Relaxed structures: BeZn3O4

In BeZn3O4, one Zn atom in 12 (site 1 of 2) was replaced by Ag or In. All runs used one cell of 32 atoms, in which the atoms and the lattice relaxed.

BeZn3O4 (Pmn21), relaxed in r2SCAN:
{"group": "Pmn2_1", "cell": {"a": 6.163, "b": 5.35, "c": 5.011}, "sites": [["Be", "2a", 0, 0.8273, 0.4968], ["O", "2a", 0, 0.1199, 0.6068], ["O", "2a", 0, 0.8229, 0.1692], ["O", "4b", 0.223, 0.6816, 0.6049], ["Zn", "2a", 0, 0.1536, 0.0002], ["Zn", "4b", 0.2476, 0.3283, 0.4981]]}

BeZn3O4 (Pmn21), relaxed in PBEsol:
{"group": "Pmn2_1", "cell": {"a": 6.153, "b": 5.343, "c": 5.014}, "sites": [["Be", "2a", 0, 0.8274, 0.4971], ["O", "2a", 0, 0.1201, 0.6072], ["O", "2a", 0, 0.8231, 0.1693], ["O", "4b", 0.2231, 0.6816, 0.6052], ["Zn", "2a", 0, 0.1538, 0.9998], ["Zn", "4b", 0.2477, 0.3283, 0.4975]]}

BeZn3O4 (Pmn21), relaxed in r2SCAN+D4:
{"group": "Pmn2_1", "cell": {"a": 6.143, "b": 5.334, "c": 4.997}, "sites": [["Be", "2a", 0, 0.8273, 0.4969], ["O", "2a", 0, 0.1196, 0.6068], ["O", "2a", 0, 0.8229, 0.1694], ["O", "4b", 0.223, 0.6816, 0.6049], ["Zn", "2a", 0, 0.1537, 0.0002], ["Zn", "4b", 0.2476, 0.3283, 0.498]]}

Ag substituting for Zn (site 1 of 2) in BeZn3O4 (Pmn21), 1 in 12, spin-polarized, relaxed in r2SCAN:
32
Lattice="0 5.3021 5.0312 0 -5.2968 5.0256 6.2981 0.0026 5.0284" pbc="T T T"
O 0 -0.636 1.971
Be 0 0.938 2.512
O 0 1.001 4.133
O 0 -4.259 4.215
O 1.975 -1.72 4.419
O 3.156 0.663 4.494
Ag 0 -1.107 4.913
Be 3.225 -0.901 5.05
Zn 1.564 1.701 5.041
Zn 0 4.521 5.001
Zn 1.619 -3.549 5.053
O 3.14 -0.924 6.693
O 3.158 4.375 6.696
O 1.416 -3.605 7.011
O 1.396 1.678 7.018
O 4.882 1.695 7.014
O 0 -0.654 7.194
Zn 3.158 -4.454 7.544
Zn 4.731 -1.719 7.499
Zn 3.14 0.845 7.547
Zn 1.568 3.58 7.502
Zn 1.576 -1.714 7.584
Be 0 0.927 7.587
Zn 4.722 3.585 7.587
O 4.323 -1.718 9.448
O 3.143 0.665 9.523
O 1.696 -1.67 9.573
O 4.602 3.629 9.576
Zn 4.68 -3.546 10.081
Be 3.073 -0.898 10.078
Zn 4.734 1.703 10.07
O 4.902 1.681 12.046

Ag substituting for Zn (site 1 of 2) in BeZn3O4 (Pmn21), 1 in 12, spin-polarized, relaxed in PBEsol:
32
Lattice="0 5.2931 5.029 0 -5.2946 5.0304 6.2831 -0.0007 5.0297" pbc="T T T"
O 0 -0.636 1.966
Be 0 0.935 2.514
O 0 0.99 4.136
O 0 -4.269 4.211
O 1.967 -1.718 4.427
O 3.152 0.662 4.497
Ag 0 -1.119 4.912
Zn 1.559 1.695 5.042
Zn 0 4.508 5.002
Zn 1.606 -3.543 5.061
Be 3.221 -0.899 5.054
O 3.137 -0.927 6.697
O 3.146 4.367 6.697
O 1.414 -3.607 7.017
O 1.394 1.674 7.017
O 4.87 1.687 7.016
O 0 -0.659 7.176
Zn 4.723 -1.722 7.513
Zn 1.56 3.572 7.512
Zn 3.152 -4.453 7.554
Zn 1.572 -1.717 7.583
Zn 3.131 0.841 7.553
Be 0 0.922 7.581
Zn 4.711 3.577 7.582
O 4.316 -1.718 9.457
O 3.131 0.661 9.526
O 1.692 -1.678 9.569
O 4.591 3.616 9.568
Zn 4.677 -3.544 10.091
Be 3.062 -0.9 10.083
Zn 4.724 1.694 10.072
O 4.889 1.674 12.047

Ag substituting for Zn (site 1 of 2) in BeZn3O4 (Pmn21), 1 in 12, spin-polarized, relaxed in r2SCAN+D4:
32
Lattice="0 5.2846 5.0164 0 -5.2784 5.0098 6.2797 0.0031 5.0131" pbc="T T T"
O 0 -0.632 1.963
Be 0 0.935 2.504
O 0 0.994 4.121
O 0 -4.241 4.201
O 1.969 -1.713 4.405
O 3.147 0.66 4.481
Ag 0 -1.103 4.898
Zn 1.614 -3.536 5.038
Be 3.216 -0.897 5.034
Zn 1.559 1.694 5.026
Zn 0 4.507 4.985
O 3.13 -0.921 6.671
O 3.149 4.361 6.675
O 1.411 -3.592 6.991
O 1.391 1.673 6.997
O 4.869 1.689 6.994
O 0 -0.65 7.172
Zn 3.149 -4.437 7.521
Zn 4.718 -1.712 7.476
Zn 3.13 0.845 7.524
Zn 1.562 3.569 7.48
Zn 1.572 -1.707 7.561
Be 0 0.925 7.564
Zn 4.707 3.574 7.565
O 4.31 -1.71 9.419
O 1.692 -1.664 9.545
O 3.133 0.663 9.494
O 4.588 3.617 9.548
Be 3.064 -0.894 10.047
Zn 4.72 1.697 10.04
Zn 4.665 -3.533 10.051
O 4.889 1.676 12.01

In substituting for Zn (site 1 of 2) in BeZn3O4 (Pmn21), 1 in 12, relaxed in r2SCAN:
32
Lattice="0 5.3982 5.064 0 -5.3801 5.0447 6.2312 0.0091 5.0544" pbc="T T T"
O 0 -0.634 2.023
Be 0 0.964 2.521
O 0 -4.39 4.21
O 0 1.051 4.186
O 1.844 -1.76 4.45
O 3.099 0.648 4.511
In 0 -0.87 5.037
Zn 1.596 -3.642 5.064
Be 3.152 -0.915 5.065
Zn 1.6 1.811 5.073
Zn 0 4.605 5.078
O 3.088 -0.939 6.711
O 3.143 4.45 6.721
O 1.397 -3.662 7.042
O 1.383 1.711 7.047
O 0 -0.64 7.15
O 4.835 1.727 7.052
Zn 4.666 -1.771 7.516
Zn 1.565 3.618 7.526
Zn 3.12 -4.555 7.573
Zn 1.569 -1.778 7.637
Zn 3.111 0.834 7.582
Be 0 0.97 7.634
Zn 4.662 3.611 7.647
O 4.387 -1.751 9.505
O 1.7 -1.67 9.609
O 3.133 0.657 9.565
O 4.531 3.719 9.618
Zn 4.635 -3.633 10.118
Be 3.08 -0.906 10.119
Zn 4.631 1.82 10.128
O 4.848 1.72 12.101

In substituting for Zn (site 1 of 2) in BeZn3O4 (Pmn21), 1 in 12, relaxed in PBEsol:
32
Lattice="0 5.3892 5.0665 0 -5.3719 5.0481 6.2209 0.0087 5.0573" pbc="T T T"
O 0 -0.635 2.02
Be 0 0.961 2.521
O 0 -4.384 4.211
O 0 1.053 4.185
O 1.839 -1.76 4.453
O 3.094 0.648 4.511
In 0 -0.866 5.043
Zn 1.593 -3.638 5.071
Be 3.146 -0.913 5.068
Zn 1.598 1.808 5.08
Zn 0 4.595 5.081
O 3.084 -0.937 6.714
O 3.137 4.444 6.724
O 1.395 -3.656 7.045
O 1.382 1.708 7.05
O 4.826 1.724 7.054
O 0 -0.642 7.155
Zn 4.659 -1.769 7.524
Zn 1.562 3.612 7.534
Zn 3.115 -4.547 7.579
Zn 1.569 -1.777 7.642
Zn 3.106 0.833 7.589
Be 0 0.968 7.637
Zn 4.652 3.603 7.651
O 4.382 -1.751 9.51
O 1.698 -1.669 9.611
O 3.127 0.657 9.568
O 4.523 3.711 9.62
Zn 4.628 -3.629 10.128
Be 3.075 -0.905 10.125
Zn 4.623 1.816 10.137
O 4.839 1.717 12.108

In substituting for Zn (site 1 of 2) in BeZn3O4 (Pmn21), 1 in 12, relaxed in r2SCAN+D4:
32
Lattice="0 5.3814 5.0497 0 -5.3626 5.0298 6.2125 0.0094 5.0397" pbc="T T T"
O 0 -0.631 2.018
Be 0 0.961 2.515
O 0 -4.374 4.197
O 0 1.048 4.173
O 1.841 -1.754 4.435
O 3.09 0.645 4.497
In 0 -0.869 5.023
Be 3.142 -0.912 5.05
Zn 1.592 -3.629 5.05
Zn 1.595 1.804 5.059
Zn 0 4.591 5.064
O 3.078 -0.935 6.69
O 1.392 -3.65 7.022
O 1.378 1.705 7.026
O 4.82 1.722 7.032
O 0 -0.637 7.132
Zn 3.111 -4.539 7.55
Zn 4.652 -1.765 7.494
Zn 1.56 3.607 7.504
Zn 1.564 -1.772 7.616
Zn 3.101 0.833 7.56
Be 0 0.967 7.612
Zn 4.648 3.6 7.626
O 4.371 -1.745 9.475
O 3.123 0.655 9.537
O 1.695 -1.664 9.582
O 4.518 3.708 9.592
Zn 4.62 -3.62 10.09
Be 3.07 -0.903 10.089
Zn 4.617 1.814 10.098
O 3.134 -0.926 11.73
O 4.835 1.715 12.066
